MnCoSiO4 (Pnma)

The starting structure is that of Mn2GeO4 (Pnma), with the Mn on one of its sites replaced by Co, and Ge replaced by Si.

Method
VASP relaxed the atoms and the lattice in PBE+U, with PBE PAW potentials (O, Si, Mn_pv, Co), a 520 eV cutoff, Gaussian smearing of 0.05 eV, U = 3.9 eV on Mn d, U = 3.32 eV on Co d and 2×4×5 k-points along the computed cell's own vectors. r2SCAN was run once at that geometry, with no U, from the same starting spins. The spins are collinear and spin–orbit coupling is left out, so no moment has an orbital part. An atom's moment is the part within a sphere round it, so the atoms' moments needn't add up to the cell's. In a test, such moments on V to Ni lay typically 0.2 to 0.4 μB from measured ordered moments. In a test, a search of spin orders like the one below ended with antiparallel spins for three in four known antiferromagnets, and with parallel ones for seven in eight ferromagnets.

Computing times, on virtual CPUs of a shared server
Method | k-points | Work | Runs | Total CPU time
PBE+U (VASP) | 2×4×5 | 1 cell of 28 atoms, relaxed | 7 | 5.9 h
r2SCAN (VASP) | 2×4×5 | 1 cell of 28 atoms, fixed geometry | 1 | 2.5 h
A total includes any relaxation, mostly from another method's geometry, and further runs for band edges, spin states, other properties or references, whose cells and meshes can differ.

The PBE+U formation energy is against the pure elements, each relaxed by the same method but with no U on Mn or Co. It includes the fitted corrections of Wang et al. (2021) that the Materials Project uses: −0.687 eV for each O, −1.668 eV for each Mn and −1.638 eV for each Co. In a test on known compounds, such values lay typically 0.05 eV per atom from measured enthalpies, and over 0.18 in one case of ten. It doesn't show whether the crystal is stable against other compounds.

Results
Property | Method and value
Net spin moment of the 28-atom cell | PBE+U gives 0.00 μB, r2SCAN gives 0.00 μB
Formation energy | PBE+U gives −2.338 eV/atom
Volume | PBE+U gives 11.35 Å³ per atom

In PBE+U the state given has antiparallel spins that cancel, and a gap at the computed k-points. Its spins started with sizes of 5 μB on Mn and 4 μB on Co. The crystal was first relaxed from a start with parallel spins, and two other patterns of signs were then tried at that geometry. The lower lay 22 meV per atom of Co or Mn below the first state, so it was relaxed in its turn and is the one given. The first had parallel spins, with a net moment of 32.00 μB for this cell. An order that wasn't tried may lie lower. The relaxation kept the symmetry of the atoms and their starting spins. Any distortions of under 0.02 Å were then averaged out.

Structure
The crystal is orthorhombic (Pnma). Its 28-atom cell in fractional coordinates:
a, b, c = 10.373, 6.201, 4.942 Å; α, β, γ = 90°, 90°, 90°
O 0.9498 0.25 0.3007
O 0.5502 0.75 0.8007
O 0.0502 0.75 0.6993
O 0.4498 0.25 0.1993
O 0.5999 0.25 0.738
O 0.9001 0.75 0.238
O 0.4001 0.75 0.262
O 0.0999 0.25 0.762
O 0.8327 0.9624 0.7176
O 0.6673 0.0376 0.2176
O 0.1673 0.4624 0.2824
O 0.3327 0.5376 0.7824
O 0.1673 0.0376 0.2824
O 0.3327 0.9624 0.7824
O 0.8327 0.5376 0.7176
O 0.6673 0.4624 0.2176
Si 0.5998 0.25 0.0696
Si 0.9002 0.75 0.5696
Si 0.4002 0.75 0.9304
Si 0.0998 0.25 0.4304
Mn 0 0.5 0
Mn 0 0 0
Mn 0.5 0.5 0.5
Mn 0.5 0 0.5
Co 0.2764 0.25 0.9964
Co 0.7236 0.75 0.0036
Co 0.2236 0.75 0.4964
Co 0.7764 0.25 0.5036

Spin moments in μB, in the same order of atoms:
PBE+U: −0.03 0.03 −0.03 0.03 −0.02 0.02 −0.02 0.02 −0.02 0.02 0.02 −0.02 −0.02 0.02 0.02 −0.02 0.00 0.00 0.00 0.00 4.62 −4.62 −4.62 4.62 2.75 2.75 −2.75 −2.75
r2SCAN: −0.04 0.04 −0.04 0.04 −0.03 0.03 −0.03 0.03 −0.03 0.03 0.03 −0.03 −0.03 0.03 0.03 −0.03 0.00 0.00 0.00 0.00 4.53 −4.54 −4.53 4.54 2.71 2.71 −2.71 −2.71